Relaxed structures: V2O3

In V2O3, every V atom was replaced by Sc or In. Each began in the structure of V2O3, and the atoms and the lattice relaxed within its symmetry.

V2O3 (R-3m), unstable to distortion according to a learned potential, relaxed in PBE (GPAW):
{"group": "R-3m", "cell": {"a": 6.066, "c": 8.97}, "sites": [["O", "9d", 0, 0.5, 0.5], ["V", "6c", 0, 0, 0.132]]}

Sc2O3 (R-3m), unstable to distortion according to a learned potential, relaxed in PBEsol (VASP):
{"group": "R-3m", "cell": {"a": 6.345, "c": 9.199}, "sites": [["O", "9d", 0, 0.5, 0.5], ["Sc", "6c", 0, 0, 0.2203]]}

In2O3 (R-3m), unstable to distortion according to a learned potential, relaxed in PBEsol (VASP) (doubtful):
{"group": "R-3m", "cell": {"a": 6.74, "c": 10.604}, "sites": [["In", "6c", 0, 0, 0.1742], ["O", "9d", 0, 0.5, 0.5]]}

In2O3 (R-3m), unstable to distortion according to a learned potential, relaxed in PBE (GPAW) (doubtful: it relaxed to a cell whose proportions differ from the given one's by over 8%):
{"group": "R-3m", "cell": {"a": 6.788, "c": 12.213}, "sites": [["In", "6c", 0, 0, 0.1715], ["O", "9d", 0, 0.5, 0.5]]}

Sc2O3 (R-3m), held on the lattice of V2O3, relaxed in PBEsol (VASP):
{"group": "R-3m", "cell": {"a": 6.019, "c": 8.664}, "sites": [["O", "9d", 0, 0.5, 0.5], ["Sc", "6c", 0, 0, 0.2497]]}
